Relaxed structures: BiIn2Sb3Te9

Sheets with different numbers of layers were taken from layered BiIn2Sb3Te9, stacked as in the bulk. Each sheet stands free in vacuum, and its atoms and in-plane lattice relaxed.

BiIn2Sb3Te9 (Cm), relaxed in rVV10 (our DFT code):
{"group": "Cm", "cell": {"a": 20.534, "b": 4.399, "c": 14.222, "beta": 127.55}, "sites": [["Bi", "2a", 0.3646, 0.5, 0.533], ["In", "2a", 0.0354, 0.5, 0.8705], ["In", "2a", 0.298, 0.5, 0.7997], ["Sb", "2a", 0.1359, 0, 0.4686], ["Sb", "2a", 0.1983, 0, 0.1982], ["Sb", "2a", 0.4677, 0, 0.1312], ["Te", "2a", 0.0496, 0, 0.7422], ["Te", "2a", 0.1161, 0.5, 0.5977], ["Te", "2a", 0.1656, 0.5, 0.3324], ["Te", "2a", 0.2172, 0.5, 0.0698], ["Te", "2a", 0.2871, 0, 0.9318], ["Te", "2a", 0.3335, 0, 0.6767], ["Te", "2a", 0.3834, 0, 0.3964], ["Te", "2a", 0.4498, 0.5, 0.2619], ["Te", "2a", 0.4978, 0.5, 0.9901]]}

BiIn2Sb3Te9 (Cm), relaxed in r2SCAN+D3(BJ) (our DFT code):
{"group": "Cm", "cell": {"a": 20.81, "b": 4.289, "c": 14.186, "beta": 129.27}, "sites": [["Bi", "2a", 0.3628, 0.5, 0.5332], ["In", "2a", 0.03, 0.5, 0.87], ["In", "2a", 0.3029, 0.5, 0.8003], ["Sb", "2a", 0.1377, 0, 0.4659], ["Sb", "2a", 0.1967, 0, 0.2001], ["Sb", "2a", 0.4699, 0, 0.1308], ["Te", "2a", 0.0458, 0, 0.7465], ["Te", "2a", 0.1224, 0.5, 0.5966], ["Te", "2a", 0.1652, 0.5, 0.3318], ["Te", "2a", 0.2111, 0.5, 0.0705], ["Te", "2a", 0.291, 0, 0.9285], ["Te", "2a", 0.335, 0, 0.6778], ["Te", "2a", 0.3793, 0, 0.3972], ["Te", "2a", 0.4539, 0.5, 0.2605], ["Te", "2a", 0.4964, 0.5, 0.9902]]}

A sheet of BiIn2Sb3Te9 (Cm), 1 layer, relaxed in HSE06+D3 (VASP):
15
Lattice="4.2619 0 0 -2.131 11.0013 0 0 0 20.479" pbc="T T F"
Te 0 2.422 6.569
Te 2.131 6.105 6.62
Te 0 9.762 6.622
Sb 2.131 1.193 8.212
In 2.131 8.575 8.206
Sb 0 4.871 8.265
Te 0 7.443 10.148
Te 2.131 3.635 10.201
Te 2.131 10.88 10.211
Sb 0 2.466 12.226
Bi 2.131 6.112 12.196
In 0 9.816 12.163
Te 2.131 1.236 13.833
Te 2.131 8.669 13.76
Te 0 4.823 13.938

A sheet of BiIn2Sb3Te9 (Cm), 1 layer, relaxed in rVV10 (our DFT code):
15
Lattice="4.3606 0 0 -2.1803 11.232 0 0 0 20.479" pbc="T T F"
Te 0 2.472 6.466
Te 2.18 6.243 6.519
Te 0 9.962 6.527
In 2.18 8.759 8.147
Sb 2.18 1.219 8.164
Sb 0 4.983 8.202
Te 2.18 3.715 10.202
Te 0 7.592 10.154
Te 2.18 11.119 10.215
Bi 2.18 6.245 12.242
In 0 10.009 12.231
Sb 0 2.509 12.279
Te 2.18 1.249 13.928
Te 2.18 8.843 13.865
Te 0 4.937 14.028

A sheet of BiIn2Sb3Te9 (Cm), 1 layer, relaxed in r2SCAN+D3(BJ) (our DFT code):
15
Lattice="4.2776 0 0 -2.1388 11.0349 0 0 0 20.479" pbc="T T F"
Te 0 2.427 6.541
Te 2.139 6.134 6.593
Te 0 9.784 6.61
Sb 2.139 1.197 8.206
Sb 0 4.891 8.246
In 2.139 8.599 8.206
Te 0 7.466 10.145
Te 2.139 3.651 10.2
Te 2.139 10.924 10.218
Sb 0 2.468 12.232
Bi 2.139 6.131 12.21
In 0 9.838 12.169
Te 2.139 1.228 13.85
Te 2.139 8.697 13.78
Te 0 4.845 13.962

A sheet of BiIn2Sb3Te9 (Cm), 2 layers, relaxed in HSE06+D3 (VASP):
30
Lattice="4.2627 0 0 -2.1313 11.025 0 0 0 30.6436" pbc="T T F"
Te 0 2.432 6.5
Te 2.131 6.126 6.538
Te 0 9.794 6.555
Sb 2.131 1.208 8.14
In 2.131 8.597 8.129
Sb 0 4.899 8.185
Te 2.131 3.661 10.12
Te 0 7.473 10.057
Te 2.131 10.926 10.149
Sb 0 2.49 12.133
Bi 2.131 6.146 12.106
In 0 9.873 12.09
Te 2.131 8.703 13.675
Te 2.131 1.271 13.756
Te 0 4.866 13.854
Te 2.131 3.761 16.825
Te 0 7.457 16.84
Te 0 0.114 16.884
In 0 9.925 18.445
Sb 0 2.548 18.478
Sb 2.131 6.243 18.506
Te 0 5.012 20.444
Te 2.131 8.816 20.361
Te 2.131 1.247 20.478
In 0 0.208 22.417
Bi 0 7.497 22.431
Sb 2.131 3.84 22.462
Te 0 10.059 23.993
Te 0 2.629 24.086
Te 2.131 6.218 24.167

A sheet of BiIn2Sb3Te9 (Cm), 2 layers, relaxed in rVV10 (our DFT code):
30
Lattice="4.3764 0 0 -2.1882 11.3045 0 0 0 30.6436" pbc="T T F"
Te 0 2.496 6.451
Te 2.188 6.294 6.478
Te 0 10.047 6.505
Sb 2.188 1.244 8.135
In 2.188 8.82 8.102
Sb 0 5.042 8.161
Te 0 7.667 10.094
Te 2.188 3.766 10.152
Te 2.188 11.22 10.197
Sb 0 2.547 12.208
Bi 2.188 6.319 12.173
In 0 10.122 12.196
Te 2.188 8.912 13.816
Te 2.188 1.306 13.887
Te 0 5.02 13.966
Te 2.188 3.843 16.704
Te 0 7.642 16.696
Te 0 0.112 16.759
Sb 0 2.603 18.411
Sb 2.188 6.408 18.415
In 0 10.165 18.35
Te 2.188 9.024 20.328
Te 2.188 1.274 20.45
Te 0 5.142 20.413
Bi 0 7.686 22.439
In 0 0.195 22.453
Sb 2.188 3.918 22.471
Te 0 2.679 24.135
Te 0 10.298 24.055
Te 2.188 6.38 24.205

A sheet of BiIn2Sb3Te9 (Cm), 2 layers, relaxed in r2SCAN+D3(BJ) (our DFT code):
30
Lattice="4.2832 0 0 -2.1416 11.0557 0 0 0 30.6436" pbc="T T F"
Te 0 2.437 6.463
Te 2.142 6.153 6.503
Te 0 9.814 6.529
Sb 2.142 1.209 8.122
In 2.142 8.621 8.116
Sb 0 4.915 8.159
Te 0 7.497 10.047
Te 2.142 3.674 10.106
Te 2.142 10.963 10.139
Sb 0 2.489 12.127
Bi 2.142 6.165 12.106
In 0 9.886 12.082
Te 2.142 8.728 13.683
Te 2.142 1.26 13.757
Te 0 4.887 13.859
Te 2.142 3.773 16.816
Te 0 7.495 16.832
Te 0 0.112 16.882
Sb 0 2.558 18.487
Sb 2.142 6.267 18.502
In 0 9.962 18.457
Te 2.142 8.845 20.383
Te 2.142 1.255 20.489
Te 0 5.033 20.455
In 0 0.188 22.43
Sb 2.142 3.844 22.479
Bi 0 7.519 22.459
Te 0 10.088 24.028
Te 0 2.616 24.105
Te 2.142 6.237 24.202
